Computed properties of Li2OsCl6 (R-3)

The starting structure is a calculated one, made by putting other elements into a structure from the Materials Project or the Crystallography Open Database and relaxing it with the learned potential PET-OMat.

How was it computed?
We optimised the atoms and lattice with plane-wave r2SCAN+rVV10 in our DFT code, keeping the symmetry. We then ran r2SCAN+SOC (VASP) on the result. For comparison we relaxed it with rVV10 (our DFT code).

Computing times, on virtual CPUs of a shared AMD EPYC server
Method | k-points | One run
r2SCAN+rVV10 (our DFT code) | 6×6×6 | 65 s on 2 CPUs
r2SCAN+rVV10 (VASP) | 6×6×6 | not given
rVV10 (our DFT code) | 6×6×6 | 52 s on 1 CPU
TM (VASP) | 6×6×6 | not given
r2SCAN (our DFT code) | 6×6×6 | 45 s on 1 CPU
r2SCAN+SOC (VASP) | 6×6×6 | not given
One run is the wall time to compute the 9-atom cell from scratch, at fixed geometry with those k-points, plus any analysis of its bands, orbitals and charges, which differs between methods.

Bulk Li2OsCl6 was computed with parallel spins. At its relaxed geometry under rVV10, the lower of two antiparallel starts ends within 15 meV per magnetic atom, so the true order is left open. The k-mesh alone can make changes of about 3% in the density of states, so its trend here is hardly resolved.

Where are the atoms?
{"space_group": "R-3 (No. 148, hexagonal axes)", "abc_angstrom": [6.159, 6.159, 17.055], "angles": [90, 90, 120], "sites": [["Li", "6c", 0, 0, 0.3317], ["Cl", "18f", 0.3572, 0.02, 0.2546], ["Os", "3a", 0, 0, 0]]}

What is known of its stability?
At 0 K, rVV10 finds no imaginary vibration at the zone centre.

What does the calculation predict?
Band gap (eV): r2SCAN+rVV10 gives 0.00, rVV10 gives 0.00, r2SCAN+SOC gives 0.23
Formation energy (eV/atom): r2SCAN+rVV10 gives −1.319, rVV10 gives −1.257
Spin moment per atom (μB): r2SCAN+rVV10 gives 0.22, rVV10 gives 0.22, r2SCAN+SOC gives 0.20
Volume per atom (Å³): r2SCAN+rVV10 gives 20.75, rVV10 gives 20.92

It has no band gap in r2SCAN+rVV10, and the states at the Fermi level are mainly Os d and Cl p. The hybrid HSE06 in our DFT code has no result, as its electronic state failed the program's own checks. The hybrid HSE06 in the program VASP has no result, as it failed a test of convergence.